Monoclinic Ti2TaV3C4 from first principles

Ti2TaV3C4 was derived from HfTa2C2 (Immm) by replacing Hf by Ti, then replacing 75% of the Ta by V in an ordered pattern.

Structure relaxed by r2SCAN in a DFT program. Relaxed separately: the hybrid HSE06 and PBEsol.

Computing times, on virtual CPUs of a shared AMD EPYC server
Method | k-points | One run
r2SCAN | 7×7×6 | 98 s on 1 CPU
PBEsol | 7×7×6 | 58 s on 1 CPU
r2SCAN+SOC | 7×7×6 | 1.8 min on 2 CPUs
HSE06 | 7×7×6 | 1.9 min on 4 CPUs
One run is the wall time to compute the 10-atom cell from scratch, at fixed geometry with those k-points, plus any analysis of its bands, orbitals and charges, which differs between methods.

The formation energy's elemental references include diamond-cubic C. HSE06 tends to make a metal's bands too wide and its moments too large, so a GGA is often nearer to measurement. The density of states is a broadened average over interpolated bands, and can be 20% or more from the value at the Fermi level itself.

Property | r2SCAN | HSE06 | PBEsol
Formation energy (eV/atom) | −0.760 | −0.778 | −0.696
Volume per atom (Å³) | 11.51 | 11.30 | 11.28
Bulk modulus (GPa) | n/a | n/a | 216
Density of states within 0.4 eV of E_F (states/eV per atom) | 0.43 | 0.31 | 0.44
Shear modulus (GPa) | n/a | n/a | 140
Debye temperature from elasticity (K) | n/a | n/a | 657

It has no band gap in r2SCAN, and the states at the Fermi level are mainly V d and Ti d. It has none in HSE06 either.

At 0 K, r2SCAN finds no imaginary vibration at the zone centre. Its r2SCAN energy of mixing from TiTa2C2 and TiV2C2 in the Immm structure is +18 meV/atom.

data_Ti2TaV3C4
_symmetry_space_group_name_H-M 'C2'
_symmetry_Int_Tables_number 5
_cell_length_a 5.106
_cell_length_b 9.238
_cell_length_c 5.106
_cell_angle_alpha 90
_cell_angle_beta 107.15
_cell_angle_gamma 90
loop_
_atom_site_label
_atom_site_fract_x
_atom_site_fract_y
_atom_site_fract_z
C1 0.2584 0.1659 0.2416
C2 0.2475 0.8365 0.2466
Ti1 0 0.0003 0
Ti2 0 0.4998 0.5
V1 0 0.8127 0.5
V2 0 0.311 0
V3 0 0.6933 0
Ta1 0 0.178 0.5